Relaxed structures: InAl2P3

In InAl2P3, a fraction x of the Al atoms was replaced by Ga. Every composition used one cell of 12 atoms with 4 of these sites, and the atoms and the lattice relaxed.

InAl2P3 (Cc), relaxed in SCAN+rVV10 (VASP):
{"group": "Cc", "cell": {"a": 6.837, "b": 11.868, "c": 6.834, "beta": 109.33}, "sites": [["Al", "4a", 0.4995, 0.0831, 0.5005], ["Al", "4a", 0.4999, 0.2461, 0], ["In", "4a", 0.4996, 0.4143, 0.4991], ["P", "4a", 0.3629, 0.4068, 0.1088], ["P", "4a", 0.3676, 0.2397, 0.6317], ["P", "4a", 0.393, 0.0818, 0.1334]]}

InAl2P3 (Cc), relaxed in optB88-vdW (CP2K):
{"group": "Cc", "cell": {"a": 6.917, "b": 12.003, "c": 6.909, "beta": 109.29}, "sites": [["Al", "4a", 0.4992, 0.2461, 0.9994], ["Al", "4a", 0.4998, 0.083, 0.5001], ["In", "4a", 0.0003, 0.0863, 0.0006], ["P", "4a", 0.3616, 0.4058, 0.1082], ["P", "4a", 0.366, 0.2381, 0.6316], ["P", "4a", 0.3955, 0.0819, 0.1336]]}

In2Al3GaP6 (P1), relaxed in PBEsol (our DFT code):
12
Lattice="3.4226 -5.939 0.0033 3.4222 5.9388 0.0032 -2.2596 0 6.4539" pbc="T T T"
In 3.423 -4.91 0.003
Al 3.426 2.928 0.009
P 3.329 -0.978 2.369
P 3.497 2.841 2.388
P 0.052 1.099 2.521
Al 2.294 -2.927 3.231
Al 2.294 0.979 3.228
In 2.29 4.911 3.23
P 2.369 -2.838 5.612
P 2.198 0.974 5.602
P -1.075 -1.098 5.746
Ga 1.164 -0.982 6.455

In2Al3GaP6 (P1), relaxed in SCAN+rVV10 (VASP):
12
Lattice="3.4177 -5.9341 0.0029 3.4159 5.933 0.0037 -2.2557 0.0008 6.4431" pbc="T T T"
In 3.42 -4.911 0.01
Al 3.421 2.925 0.005
P 3.319 -0.972 2.369
P 3.484 2.84 2.377
P 0.045 1.101 2.525
Al 2.284 -2.921 3.22
Al 2.285 0.983 3.219
In 2.282 4.905 3.234
P 2.371 -2.844 5.595
P 2.2 0.979 5.587
P -1.069 -1.101 5.745
Ga 1.18 -0.984 6.441

InAlGaP3 (Cc), relaxed in SCAN+rVV10 (VASP):
{"group": "Cc", "cell": {"a": 6.83, "b": 11.861, "c": 6.838, "beta": 109.46}, "sites": [["Al", "4a", 0.0006, 0.4163, 0.0005], ["Ga", "4a", 0.4989, 0.2447, 0.9993], ["In", "4a", 0.0023, 0.0842, 0.0009], ["P", "4a", 0.1078, 0.4192, 0.3673], ["P", "4a", 0.1306, 0.2594, 0.8684], ["P", "4a", 0.1372, 0.0945, 0.3902]]}

InAlGaP3 (Cc), relaxed in optB88-vdW (CP2K):
{"group": "Cc", "cell": {"a": 6.932, "b": 12.03, "c": 6.925, "beta": 109.31}, "sites": [["Al", "4a", 0.4997, 0.0826, 0.4997], ["Ga", "4a", 0.4993, 0.2465, 0], ["In", "4a", 0.0003, 0.0863, 0.0004], ["P", "4a", 0.3608, 0.4071, 0.1093], ["P", "4a", 0.3681, 0.2383, 0.6299], ["P", "4a", 0.3943, 0.081, 0.1341]]}

In2AlGa3P6 (P1), relaxed in PBEsol (our DFT code):
12
Lattice="3.4192 -5.9305 -0.001 3.4187 5.9302 -0.001 -2.2653 0.0001 6.4459" pbc="T T T"
Ga 3.425 2.92 0.002
P 3.322 -0.973 2.365
P 3.491 2.845 2.379
P 0.047 1.106 2.515
Ga 2.29 -2.916 3.223
Al 2.286 0.984 3.222
In 2.286 4.91 3.219
P 2.359 -2.843 5.6
P 2.187 0.968 5.594
P -1.081 -1.104 5.734
In 1.155 -4.91 6.444
Ga 1.155 -0.989 6.444

In2AlGa3P6 (P1), relaxed in SCAN+rVV10 (VASP):
12
Lattice="3.4133 -5.9297 -0.0023 3.4154 5.9309 -0.0019 -2.2643 -0.0002 6.4425" pbc="T T T"
In 3.428 -4.932 0.003
Ga 3.416 2.903 -0.002
P 3.315 -0.958 2.364
P 3.468 2.854 2.375
P 0.044 1.121 2.515
Ga 2.272 -2.898 3.218
Al 2.277 0.993 3.217
In 2.289 4.932 3.224
P 2.347 -2.857 5.593
P 2.194 0.962 5.583
P -1.075 -1.121 5.734
Ga 1.166 -0.992 6.437

InGa2P3 (Cc), relaxed in r2SCAN (our DFT code):
{"group": "Cc", "cell": {"a": 6.854, "b": 11.896, "c": 6.842, "beta": 109.25}, "sites": [["Ga", "4a", 0.0004, 0.417, 0.0002], ["Ga", "4a", 0.4991, 0.2459, 0.9997], ["In", "4a", 0.5, 0.4139, 0.5004], ["P", "4a", 0.3633, 0.4067, 0.1099], ["P", "4a", 0.3671, 0.2394, 0.6307], ["P", "4a", 0.3927, 0.0817, 0.1326]]}

InGa2P3 (Cc), relaxed in PBEsol (our DFT code):
{"group": "Cc", "cell": {"a": 6.832, "b": 11.855, "c": 6.821, "beta": 109.27}, "sites": [["Ga", "4a", 0.0001, 0.417, 0.0002], ["Ga", "4a", 0.4992, 0.2459, 0.9997], ["In", "4a", 0, 0.0861, 0.0004], ["P", "4a", 0.3635, 0.4069, 0.11], ["P", "4a", 0.3672, 0.2395, 0.6307], ["P", "4a", 0.3925, 0.0818, 0.1326]]}

InGa2P3 (Cc), relaxed in SCAN+rVV10 (VASP):
{"group": "Cc", "cell": {"a": 6.82, "b": 11.86, "c": 6.819, "beta": 109.26}, "sites": [["Ga", "4a", 0.0008, 0.2555, 0.5002], ["Ga", "4a", 0.4994, 0.0835, 0.5004], ["In", "4a", 0.4983, 0.4159, 0.4991], ["P", "4a", 0.3633, 0.4055, 0.1097], ["P", "4a", 0.3691, 0.2408, 0.6314], ["P", "4a", 0.3916, 0.0811, 0.1327]]}
